Relaxed structures: In2Ga3PAs4

The amount of Se in In2Ga3PAs4 was varied, by putting it in place of one As atom (next to 2 Ga and 2 In) in cells of 20 and 10 atoms. In each cell the atoms and the lattice relaxed.

Se substituting for As (next to 2 Ga and 2 In) in In2Ga3PAs4 (I-4m2), 12.5% Se, relaxed in PBEsol (VASP):
20
Lattice="-4.1328 4.0988 0 -4.1322 -4.0982 0 2.0661 2.0491 14.5953" pbc="T T T"
Ga -4.132 -0.001 0.022
Ga 0 0.001 0.022
As -4.132 -2.049 1.404
As -4.133 2.05 1.407
Ga -2.067 -2.05 2.785
Ga -2.066 2.05 2.785
As -6.199 0 4.168
As -2.066 0 4.162
In -4.129 0 5.761
In -0.003 0 5.761
P -4.132 -2.049 7.281
P -4.133 2.05 7.282
In -2.066 -1.986 8.737
In -2.066 1.987 8.737
As -2.066 0 10.432
Se -2.067 4.099 10.433
Ga -4.068 0.001 11.862
Ga -0.064 0 11.862
As -4.133 2.05 13.227
As 0 2.049 13.226

Se substituting for As (next to 2 Ga and 2 In) in In2Ga3PAs4 (I-4m2), 25% Se, relaxed in PBEsol (VASP):
10
Lattice="0 -4.13 0 -4.1796 0 0 2.0898 -2.065 -14.5952" pbc="T T T"
Ga -2.09 -2.065 -14.548
As -2.09 -4.13 -13.181
Ga 0 -4.13 -11.815
As 0 -2.065 -10.44
In -2.09 -2.065 -8.864
P -2.09 -4.13 -7.332
In 0 -4.13 -5.913
Se 0 -2.065 -4.153
Ga -2.09 -2.065 -2.683
As -2.09 -4.13 -1.345
